Relaxed structures: C7H3F2N

In C7H3F2N, every N atom was replaced by P, As or Sb. Each began in the structure of C7H3F2N, and the atoms and the lattice relaxed within its symmetry.

C7H3F2N (P21/m), relaxed in PBEsol+D3(BJ) (Quantum ESPRESSO):
{"group": "P2_1/m", "cell": {"a": 3.662, "b": 7.488, "c": 10.761, "beta": 94.09}, "sites": [["C", "2e", 0.1622, 0.75, 0.5333], ["C", "2e", 0.2896, 0.25, 0.1092], ["C", "2e", 0.3495, 0.75, 0.6535], ["C", "4f", 0.3821, 0.092, 0.1711], ["C", "4f", 0.4384, 0.5863, 0.7113], ["F", "4f", 0.2936, 0.5633, 0.1133], ["H", "2e", 0.15, 0.25, 0.0158], ["H", "4f", 0.3639, 0.0417, 0.6666], ["N", "2e", 0.0068, 0.75, 0.4347]]}

C7H3F2N (P21/m), relaxed in r2SCAN+D4 (our DFT code):
{"group": "P2_1/m", "cell": {"a": 3.694, "b": 7.497, "c": 10.695, "beta": 93.13}, "sites": [["C", "2e", 0.1878, 0.75, 0.5351], ["C", "2e", 0.29, 0.25, 0.1055], ["C", "2e", 0.3652, 0.75, 0.6565], ["C", "4f", 0.3785, 0.0928, 0.1676], ["C", "4f", 0.4502, 0.5869, 0.7145], ["F", "4f", 0.2923, 0.5616, 0.1101], ["H", "2e", 0.1576, 0.25, 0.013], ["H", "4f", 0.3826, 0.0391, 0.67], ["N", "2e", 0.0433, 0.75, 0.4364]]}

C7H3F2P (P21/m), relaxed in r2SCAN+D4 (our DFT code):
{"group": "P2_1/m", "cell": {"a": 3.862, "b": 7.677, "c": 11.508, "beta": 90.0}, "sites": [["C", "2e", 0.2517, 0.75, 0.5762], ["C", "2e", 0.2687, 0.25, 0.0941], ["C", "2e", 0.4052, 0.75, 0.6875], ["C", "4f", 0.3534, 0.0968, 0.1507], ["C", "4f", 0.486, 0.5918, 0.7424], ["F", "4f", 0.2723, 0.5549, 0.0991], ["H", "2e", 0.1423, 0.25, 0.0104], ["H", "4f", 0.4263, 0.0313, 0.7015], ["P", "2e", 0.0893, 0.75, 0.4533]]}

C7H3F2As (P21/m), relaxed in r2SCAN+D4 (our DFT code):
{"group": "P2_1/m", "cell": {"a": 3.878, "b": 7.646, "c": 11.799, "beta": 90.81}, "sites": [["As", "2e", 0.0933, 0.75, 0.5406], ["C", "2e", 0.2598, 0.75, 0.4119], ["C", "2e", 0.2645, 0.25, 0.9079], ["C", "2e", 0.4097, 0.75, 0.3039], ["C", "4f", 0.3494, 0.0962, 0.853], ["C", "4f", 0.4904, 0.5911, 0.2504], ["F", "4f", 0.2686, 0.5561, 0.903], ["H", "2e", 0.1384, 0.25, 0.9888], ["H", "4f", 0.4304, 0.0325, 0.2899]]}

C7H3F2Sb (P21/m), unstable to distortion according to a learned potential, relaxed in r2SCAN+D3(BJ) (our DFT code):
{"group": "P2_1/m", "cell": {"a": 3.387, "b": 7.411, "c": 13.286, "beta": 96.01}, "sites": [["C", "2e", 0.0199, 0.25, 0.5861], ["C", "2e", 0.0764, 0.25, 0.6967], ["C", "2e", 0.2082, 0.25, 0.9098], ["C", "4f", 0.1084, 0.0871, 0.7501], ["C", "4f", 0.1734, 0.0921, 0.8544], ["F", "4f", 0.2063, 0.5654, 0.9047], ["H", "2e", 0.2598, 0.25, 0.9913], ["H", "4f", 0.0857, 0.5414, 0.7113], ["Sb", "2e", 0.4847, 0.25, 0.4937]]}

C7H3F2Sb (P21/m), unstable to distortion according to a learned potential, relaxed in rVV10 (our DFT code):
{"group": "P2_1/m", "cell": {"a": 3.426, "b": 7.459, "c": 13.191, "beta": 96.14}, "sites": [["C", "2e", 0.0157, 0.25, 0.5832], ["C", "2e", 0.0731, 0.25, 0.695], ["C", "2e", 0.2093, 0.25, 0.9113], ["C", "4f", 0.1061, 0.0872, 0.7494], ["C", "4f", 0.1732, 0.0922, 0.8551], ["F", "4f", 0.2069, 0.567, 0.9063], ["H", "2e", 0.262, 0.25, 0.9939], ["H", "4f", 0.0826, 0.5414, 0.7101], ["Sb", "2e", 0.4792, 0.25, 0.4885]]}

C7H3F2Sb (P21/m), unstable to distortion according to a learned potential, relaxed in PBEsol+D3(BJ) (Quantum ESPRESSO):
{"group": "P2_1/m", "cell": {"a": 3.361, "b": 7.316, "c": 13.206, "beta": 96.0}, "sites": [["C", "2e", 0.0133, 0.25, 0.5796], ["C", "2e", 0.0709, 0.25, 0.6906], ["C", "2e", 0.2075, 0.25, 0.9053], ["C", "4f", 0.104, 0.0846, 0.7444], ["C", "4f", 0.1714, 0.0894, 0.8496], ["F", "4f", 0.2051, 0.5705, 0.9006], ["H", "2e", 0.2609, 0.25, 0.9885], ["H", "4f", 0.08, 0.5471, 0.7045], ["Sb", "2e", 0.477, 0.25, 0.4859]]}

C7H3F2Sb (P21/m), unstable to distortion according to a learned potential, relaxed in r2SCAN+D4 (our DFT code):
{"group": "P2_1/m", "cell": {"a": 3.39, "b": 7.429, "c": 13.317, "beta": 95.81}, "sites": [["C", "2e", 0.018, 0.25, 0.587], ["C", "2e", 0.0745, 0.25, 0.6973], ["C", "2e", 0.2092, 0.25, 0.9097], ["C", "4f", 0.1071, 0.0875, 0.7506], ["C", "4f", 0.1735, 0.0925, 0.8545], ["F", "4f", 0.2071, 0.5646, 0.9046], ["H", "2e", 0.2618, 0.25, 0.991], ["H", "4f", 0.084, 0.5406, 0.7119], ["Sb", "2e", 0.4844, 0.25, 0.4949]]}
